Relaxed structures: BaPtSi3

In BaPtSi3, one Ba atom in 5 was replaced by Ca, Cs or La. All runs used one cell of 25 atoms, in which the atoms and the lattice relaxed.

BaPtSi3 (I4mm), relaxed in PBEsol (GPAW):
{"group": "I4mm", "cell": {"a": 4.406, "c": 9.968}, "sites": [["Ba", "2a", 0, 0, 0.3986], ["Pt", "2a", 0, 0, 0.7517], ["Si", "2a", 0, 0, 0.0053], ["Si", "4b", 0, 0.5, 0.1428]]}

Ca substituting for Ba in BaPtSi3 (I4mm), 1 in 5, relaxed in PBEsol (GPAW):
{"group": "I4", "cell": {"a": 9.791, "c": 9.905}, "sites": [["Ba", "8c", 0.0997, 0.7001, 0.3019], ["Ca", "2a", 0, 0, 0.7985], ["Pt", "2a", 0, 0, 0.4522], ["Pt", "8c", 0.0984, 0.7032, 0.9456], ["Si", "2a", 0, 0, 0.1988], ["Si", "4b", 0, 0.5, 0.0567], ["Si", "8c", 0.0971, 0.1937, 0.056], ["Si", "8c", 0.0985, 0.7035, 0.695], ["Si", "8c", 0.1009, 0.2004, 0.5593]]}

Cs substituting for Ba in BaPtSi3 (I4mm), 1 in 5, relaxed in r2SCAN (VASP):
{"group": "I4", "cell": {"a": 9.905, "c": 10.155}, "sites": [["Ba", "8c", 0.1005, 0.6997, 0.3008], ["Cs", "2a", 0, 0, 0.8074], ["Pt", "2a", 0, 0, 0.4463], ["Pt", "8c", 0.1018, 0.697, 0.9517], ["Si", "2a", 0, 0, 0.1914], ["Si", "4b", 0, 0.5, 0.0571], ["Si", "8c", 0.0991, 0.1984, 0.5569], ["Si", "8c", 0.1006, 0.7002, 0.6929], ["Si", "8c", 0.1017, 0.2047, 0.0563]]}

Cs substituting for Ba in BaPtSi3 (I4mm), 1 in 5, relaxed in PBEsol (GPAW):
{"group": "I4", "cell": {"a": 9.85, "c": 10.047}, "sites": [["Ba", "8c", 0.1003, 0.7, 0.3005], ["Cs", "2a", 0, 0, 0.806], ["Pt", "2a", 0, 0, 0.4449], ["Pt", "8c", 0.1018, 0.6973, 0.9496], ["Si", "2a", 0, 0, 0.1922], ["Si", "4b", 0, 0.5, 0.0574], ["Si", "8c", 0.099, 0.1984, 0.5576], ["Si", "8c", 0.1004, 0.7005, 0.6954], ["Si", "8c", 0.1012, 0.2037, 0.0559]]}

La substituting for Ba in BaPtSi3 (I4mm), 1 in 5, relaxed in PBEsol (GPAW):
{"group": "I4", "cell": {"a": 9.818, "c": 9.888}, "sites": [["Ba", "8c", 0.0993, 0.7, 0.302], ["La", "2a", 0, 0, 0.7932], ["Pt", "2a", 0, 0, 0.452], ["Pt", "8c", 0.0986, 0.7032, 0.9466], ["Si", "2a", 0, 0, 0.1988], ["Si", "4b", 0, 0.5, 0.0569], ["Si", "8c", 0.0976, 0.1949, 0.0574], ["Si", "8c", 0.0996, 0.7015, 0.6948], ["Si", "8c", 0.1007, 0.2009, 0.5583]]}
